Nb7NiSi8 (Pm)

This crystal was derived from Ti7NiSi8 (Pm; itself made from TiSi by substitution) by replacing Ti by Nb.

Method
VASP relaxed the cell in r2SCAN, with PBE PAW potentials (Si, Ni, Nb_sv), a 450 eV cutoff, Gaussian smearing of 0.1 eV. A copy was also relaxed with PBEsol (VASP) and the machine-learned potential MACE-MPA-0.

Computing times, on virtual CPUs of a shared Intel Xeon server
Method | k-points | One run
r2SCAN (VASP) | 5×9×3 | 3.2 min on 16 CPUs
PBEsol (VASP) | 5×9×3 | 1.9 min on 6 CPUs
rSCAN (VASP) | 5×9×3 | 6.1 min on 8 CPUs
MACE-MPA-0 | n/a | under 1 s on 1 CPU
One run is the wall time to compute the 16-atom cell from scratch, at fixed geometry with those k-points, plus any analysis of its bands, orbitals and charges, which differs between methods.

The properties listed below are for a state with no moment on Ni. The density of states is a broadened average over interpolated bands, and can be 20% or more from the value at the Fermi level itself.

Structure
The crystal is monoclinic, Pm (No. 6), with a = 6.447 Å, b = 3.703 Å, c = 10.029 Å, β = 91.3°. Its sites are Si 1a (0.551, 0, 0.4368), 1b (0.456, 1/2, 0.0664), 1b (0.960, 1/2, 0.1778), 1a (0.052, 0, 0.3198), 1a (0.539, 0, 0.9235), 1b (0.498, 1/2, 0.5882), 1b (0.918, 1/2, 0.6728), 1a (0.027, 0, 0.8080); Nb 1a (0.677, 0, 0.1838), 1b (0.332, 1/2, 0.3127), 1b (0.828, 1/2, 0.4265), 1a (0.172, 0, 0.0591), 1b (0.307, 1/2, 0.8133), 1b (0.824, 1/2, 0.9334), 1a (0.196, 0, 0.5652); Ni 1a (0.662, 0, 0.7125).

Stability
At 0 K, MACE-MPA-0 finds a vibration that is very soft or unstable.

Properties
Formation energy (eV/atom): r2SCAN gives −0.516, PBEsol gives −0.567, MACE-MPA-0 gives −0.505
Volume per atom (Å³): r2SCAN gives 14.96, PBEsol gives 14.77, MACE-MPA-0 gives 14.97
Bulk modulus (GPa): MACE-MPA-0 gives 176
Density of states within 0.4 eV of E_F (states/eV per atom): r2SCAN gives 0.43, PBEsol gives 0.48

It has no band gap in r2SCAN, and the states at the Fermi level are mainly Nb d.